Relaxed structures: GeSi2O6

A uniaxial stress strained GeSi2O6 along [001]. Positive strain is tensile. Indices refer to the conventional cell of the ordered crystal (C222). On the hexagonal axes of the simpler crystal in which Si and Ge aren't told apart, [001] is of the type <0001>. The atoms and the rest of the lattice relaxed, so that the only stress is the imposed one.

GeSi2O6 (C222), -0.8% uniaxial strain along [001], relaxed in PBE (VASP):
{"group": "C222", "cell": {"a": 5.182, "b": 9.14, "c": 5.653}, "sites": [["Ge", "2b", 0, 0.5, 0], ["O", "4h", 0, 0.218, 0.5], ["O", "8l", 0.2077, 0.3949, 0.1732], ["Si", "4k", 0.25, 0.25, 0.3358]]}

GeSi2O6 (C222), +0.8% uniaxial strain along [001], relaxed in PBE (VASP):
{"group": "C222", "cell": {"a": 5.153, "b": 9.068, "c": 5.744}, "sites": [["Ge", "2b", 0, 0.5, 0], ["O", "4h", 0, 0.2176, 0.5], ["O", "8l", 0.2073, 0.3952, 0.1743], ["Si", "4k", 0.25, 0.25, 0.3364]]}

GeSi2O6 (C222), +1.6% uniaxial strain along [001], relaxed in PBE (VASP):
{"group": "C222", "cell": {"a": 5.138, "b": 9.032, "c": 5.789}, "sites": [["Ge", "2b", 0, 0.5, 0], ["O", "4h", 0, 0.2173, 0.5], ["O", "8l", 0.2071, 0.3954, 0.1747], ["Si", "4k", 0.25, 0.25, 0.3366]]}

GeSi2O6 (C222), +1.6% uniaxial strain along [001], other dimensions held, relaxed in PBE (VASP):
{"group": "C222", "cell": {"a": 5.167, "b": 9.104, "c": 5.789}, "sites": [["Ge", "2b", 0, 0.5, 0], ["O", "4h", 0, 0.2179, 0.5], ["O", "8l", 0.2047, 0.3945, 0.1746], ["Si", "4k", 0.25, 0.25, 0.3367]]}
